Relaxed structures: Ga4Al3Sb7

One point defect at a time was put into Ga4Al3Sb7: Al vacancy (site 3 of 3); Sb vacancy (site 5 of 7). The perfect cell has 42 atoms. Its lattice was held, and the atoms relaxed.

Ga4Al3Sb7 (Cm), relaxed in PBEsol (VASP):
{"group": "Cm", "cell": {"a": 7.519, "b": 4.341, "c": 24.914, "beta": 95.77}, "sites": [["Al", "2a", 0.0714, 0.5, 0.7142], ["Al", "2a", 0.2141, 0.5, 0.1422], ["Al", "2a", 0.4288, 0, 0.2863], ["Ga", "2a", 0.1431, 0, 0.4294], ["Ga", "2a", 0.2858, 0, 0.8574], ["Ga", "2a", 0.3571, 0.5, 0.5712], ["Ga", "2a", 0.4997, 0.5, 0.9992], ["Sb", "2a", 0.0353, 0, 0.1061], ["Sb", "2a", 0.1073, 0.5, 0.8219], ["Sb", "2a", 0.1786, 0, 0.536], ["Sb", "2a", 0.2501, 0.5, 0.25], ["Sb", "2a", 0.3213, 0, 0.964], ["Sb", "2a", 0.3928, 0.5, 0.6782], ["Sb", "2a", 0.4646, 0, 0.3939]]}

A neutral Al vacancy (site 3 of 3) in Ga4Al3Sb7 (Cm), 42-atom cell, spin-polarized, relaxed in PBEsol (VASP):
41
Lattice="-6.5117 -3.7595 0 6.5117 -3.7595 0 2.1706 1.2532 24.7875" pbc="T T T"
Ga -2.19 -3.758 0.14
Ga 2.162 -3.777 0.14
Ga -0.001 -0.001 0.136
Sb 2.165 -4.042 2.792
Sb -6.264 -3.617 2.784
Sb -2.418 -3.623 2.792
Al -0.003 -2.503 3.465
Al 4.343 -2.511 3.465
Sb -4.329 -2.499 5.798
Sb 0.008 -2.5 6.163
Sb 4.351 -2.502 6.163
Al 0.085 -5.051 6.958
Al -2.237 -1.292 6.963
Al 2.18 -1.161 6.958
Sb 0.02 -5.019 9.668
Sb -2.183 -1.26 9.673
Sb 2.175 -1.233 9.668
Ga -2.162 -3.762 10.564
Ga 2.173 -3.75 10.564
Ga -0.002 -0.001 10.563
Sb -2.165 -3.763 13.238
Sb 2.17 -3.753 13.238
Sb -0.004 -0.002 13.237
Ga -4.34 -2.506 14.124
Ga -0.002 -2.505 14.138
Ga 4.341 -2.509 14.138
Sb -4.34 -2.506 16.804
Sb -0.004 -2.505 16.814
Sb 4.34 -2.51 16.814
Al 0 -5.014 17.725
Al -2.174 -1.255 17.743
Al 2.17 -1.252 17.725
Sb -0.001 -5.014 20.418
Sb -2.173 -1.255 20.443
Sb 2.17 -1.253 20.418
Ga -2.172 -3.772 21.334
Ga 2.159 -3.755 21.334
Ga 0.008 0.004 21.332
Sb -2.179 -3.764 23.997
Sb 2.163 -3.764 23.997
Sb -0.01 -0.006 23.994

A neutral Sb vacancy (site 5 of 7) in Ga4Al3Sb7 (Cm), 42-atom cell, relaxed in PBEsol (VASP):
41
Lattice="-6.5117 -3.7595 0 6.5117 -3.7595 0 2.1706 1.2532 24.7875" pbc="T T T"
Ga -6.503 -3.755 0.087
Ga -2.172 -3.777 0.087
Ga 2.155 -3.752 0.087
Sb -2.176 -3.809 2.765
Sb 2.124 -3.74 2.765
Sb 0.028 0.016 2.764
Al 4.333 -2.579 3.724
Al -4.292 -2.478 3.715
Al -0.067 -2.477 3.724
Sb 4.326 -2.673 6.423
Sb -4.226 -2.44 6.413
Sb -0.152 -2.437 6.423
Al -0.016 -5.021 7.108
Al 2.155 -1.262 7.108
Al -2.197 -1.268 7.933
Sb -0.001 -4.999 9.751
Sb 2.182 -1.261 9.751
Ga 2.482 -3.943 10.311
Ga -2.174 -3.398 10.311
Ga -0.251 -0.145 10.351
Sb 2.216 -3.778 13.032
Sb -2.163 -3.711 13.032
Sb -0.021 -0.012 13.061
Ga -4.324 -2.497 13.989
Ga 0.009 -2.506 13.978
Ga 4.345 -2.499 13.978
Sb -4.347 -2.51 16.686
Sb 0.02 -2.515 16.678
Sb 4.343 -2.485 16.678
Al 0.004 -5.013 17.632
Al -2.161 -1.248 17.59
Al 2.172 -1.249 17.632
Sb 0.002 -5.017 20.343
Sb -2.164 -1.249 20.314
Sb 2.168 -1.25 20.343
Ga -2.169 -3.754 21.254
Ga 2.177 -3.761 21.254
Ga -0.002 -0.001 21.283
Sb -2.174 -3.758 23.928
Sb 2.17 -3.763 23.928
Sb -0.004 -0.002 23.969
